Relaxed structures: HfSnSSe3

In HfSnSSe3, one Se atom in 18 (site 2 of 3) was replaced by Br, Sb or Bi. All runs used one cell of 36 atoms, in which the atoms and the lattice relaxed.

HfSnSSe3 (P1), relaxed in rVV10:
36
Lattice="-6.0165 3.8901 -6.5397 6.1892 3.8815 -6.7097 0.0945 -7.778 -6.6284" pbc="T T T"
Sn 1.592 0.885 -16.538
Se 0.131 -1.162 -15.527
Se 0.182 2.969 -15.445
S 3.276 -3.009 -14.448
Se -2.827 -2.942 -14.297
Sn 1.546 -0.894 -13.226
Hf -4.199 -0.796 -13.152
Hf 1.901 3.088 -13.236
Se 6.189 -2.742 -12.298
Se 0.084 1.15 -12.212
Se 0.141 -2.982 -12.137
Se 0.136 4.794 -12.134
S 3.232 -4.779 -11.135
Se 3.228 -0.952 -11.069
S 3.226 2.997 -11.132
Se -2.872 -4.836 -10.985
S -2.874 -0.887 -11.049
Se -2.877 2.94 -10.983
Hf 1.865 -3.097 -9.925
Sn 1.503 0.887 -9.912
Hf 1.86 4.679 -9.922
Hf -4.24 0.796 -9.839
Se 0.042 -1.16 -8.902
Se 0.099 -4.804 -8.822
Se 0.093 2.972 -8.819
S 3.187 -3.007 -7.822
Se 3.184 0.944 -7.755
Se -2.916 -2.94 -7.671
S -2.918 0.885 -7.736
Sn 1.457 -0.892 -6.6
Hf 1.812 3.09 -6.61
Sn -4.649 3.001 -6.514
Se -0.005 1.152 -5.586
Se 0.052 -2.98 -5.511
Sn 1.414 0.89 -3.286
Se -0.047 -1.158 -2.276

HfSnSSe3 (P1), relaxed in r2SCAN+D3(BJ):
36
Lattice="-6.1165 3.8046 -6.4301 6.2519 3.797 -6.5599 0.0752 -7.6065 -6.4977" pbc="T T T"
Se 0.19 1.035 -18.442
Sn 1.664 0.91 -16.244
Se 0.158 -1.044 -15.197
Se 0.165 2.875 -15.138
S 3.177 -2.89 -14.119
Se -2.924 -2.856 -14.048
Sn 1.624 -0.917 -12.996
Hf 1.803 2.98 -12.982
Hf -4.379 -0.819 -12.918
Se 0.133 -2.883 -11.893
Se 0.12 1.036 -11.946
Se 0.128 4.721 -11.892
S 3.141 -4.725 -10.871
Se 3.223 -0.953 -10.866
S 3.136 2.88 -10.869
Se -2.959 -4.752 -10.802
S -3.045 -0.919 -10.805
Se -2.964 2.853 -10.801
Hf 1.776 -2.986 -9.733
Hf -4.411 0.82 -9.667
Sn 1.594 0.912 -9.748
Hf 1.771 4.618 -9.731
Se 0.087 -1.042 -8.701
Se 0.1 -4.728 -8.644
Se 0.095 2.876 -8.642
Se -2.994 -2.854 -7.552
S 3.107 -2.889 -7.623
S -3.08 0.917 -7.557
Se 3.187 0.944 -7.616
Sn 1.554 -0.915 -6.5
Hf 1.733 2.981 -6.486
Sn -4.633 2.891 -6.434
Se 0.063 -2.882 -5.397
Se 0.05 1.038 -5.45
Sn 1.524 0.913 -3.253
Se 0.017 -1.04 -2.205

HfSnSSe3 (P1), relaxed in HSE06+D3(BJ):
36
Lattice="-5.8743 3.7526 -6.3573 6.021 3.7583 -6.4941 0.068 -7.5077 -6.4238" pbc="T T T"
Se 0.138 1.024 -18.246
Sn 1.608 0.914 -16.073
Se 0.101 -1.016 -15.032
Se 0.107 2.846 -14.977
S 3.125 -2.837 -13.954
Se -2.75 -2.826 -13.898
Sn 1.573 -0.909 -12.861
Hf -4.2 -0.821 -12.769
Hf 1.75 2.936 -12.838
Se 0.069 -2.839 -11.763
Se 0.066 1.023 -11.821
Se 0.073 4.669 -11.764
Se 3.163 -0.926 -10.753
Se -2.787 -4.683 -10.684
S 3.088 -4.666 -10.742
S -2.858 -0.914 -10.674
Se -2.783 2.826 -10.686
S 3.092 2.843 -10.743
Hf 1.709 -2.932 -9.624
Hf -4.237 0.82 -9.557
Sn 1.536 0.913 -9.648
Hf 1.713 4.577 -9.626
Se 0.032 -4.664 -8.551
Se 0.029 -1.017 -8.607
Se 0.036 2.845 -8.552
Se -2.822 -2.827 -7.473
S 3.053 -2.838 -7.529
S -2.893 0.914 -7.461
Se 3.128 0.93 -7.542
Sn 1.501 -0.91 -6.436
Sn -4.445 2.842 -6.368
Hf 1.678 2.935 -6.413
Se -0.005 1.022 -5.396
Se -0.003 -2.84 -5.338
Sn 1.465 0.912 -3.223
Se -0.043 -1.019 -2.182

Br substituting for Se (site 2 of 3) in HfSnSSe3 (P1), 1 in 18, relaxed in rVV10:
36
Lattice="-6.0252 3.8708 -6.576 6.2126 3.9452 -6.7108 0.0228 -7.7844 -6.6256" pbc="T T T"
Sn 1.391 0.946 -16.73
Se 0.04 -1.103 -15.555
Se 0.232 3.021 -15.451
S 3.122 -2.899 -14.395
Se -2.878 -2.918 -14.332
Sn 1.38 -1.045 -13.187
Hf -4.28 -0.815 -13.184
Hf 1.912 3.152 -13.227
Se 6.086 -2.689 -12.437
Se 0.125 1.198 -12.267
Se 0.163 4.856 -12.172
Se 0.02 -3.053 -12.091
S 3.159 -4.778 -11.134
S -2.98 -0.98 -11.053
Se 3.191 -0.964 -11.12
S 3.225 3.067 -11.107
Se -2.839 2.907 -11.025
Se -2.982 -4.819 -10.928
Hf 1.817 -3.066 -9.924
Hf -4.218 0.838 -9.89
Sn 1.525 0.919 -9.933
Hf 1.832 4.735 -9.932
Se 0.038 -1.108 -8.924
Se 0.052 -4.77 -8.826
Se 0.098 3.009 -8.841
S 3.129 -2.978 -7.799
Se 3.216 0.997 -7.77
S -2.947 0.936 -7.722
Br -2.864 -2.83 -7.617
Sn 1.495 -0.909 -6.625
Sn -4.585 2.968 -6.601
Hf 1.809 3.06 -6.619
Se 0.004 1.148 -5.616
Se 0.045 -2.955 -5.478
Sn 1.433 0.907 -3.304
Se -0.042 -1.162 -2.3

Br substituting for Se (site 2 of 3) in HfSnSSe3 (P1), 1 in 18, relaxed in r2SCAN+D3(BJ):
36
Lattice="-6.1252 3.7944 -6.4752 6.254 3.8449 -6.5646 0.014 -7.622 -6.5106" pbc="T T T"
Sn 1.482 0.951 -16.434
Se 0.092 -1.009 -15.236
Se 0.198 2.903 -15.173
Se -2.981 -2.849 -14.095
S 3.063 -2.833 -14.103
Sn 1.424 -1.054 -12.952
Hf -4.451 -0.836 -12.976
Hf 1.792 3.062 -12.99
Se 6.187 -2.728 -12.139
Se 0.139 1.086 -12.021
Se 0.012 -2.964 -11.879
Se 0.139 4.775 -11.933
S 3.077 -4.728 -10.891
Se 3.164 -0.962 -10.933
Se -2.95 2.834 -10.861
S 3.12 2.928 -10.874
Se -3.058 -4.744 -10.793
S -3.135 -0.986 -10.842
Sn 1.586 0.932 -9.773
Hf 1.736 -2.971 -9.742
Hf -4.394 0.862 -9.731
Hf 1.762 4.658 -9.741
Se 0.058 -4.716 -8.676
Se 0.07 -1.023 -8.739
Se 0.096 2.91 -8.675
S 3.06 -2.89 -7.628
S -3.084 0.94 -7.581
Se 3.193 0.969 -7.627
Br -2.952 -2.769 -7.521
Sn 1.55 -0.918 -6.525
Sn -4.608 2.892 -6.513
Hf 1.736 2.951 -6.502
Se 0.046 1.044 -5.478
Se 0.051 -2.866 -5.39
Sn 1.532 0.922 -3.268
Se 0.018 -1.059 -2.229
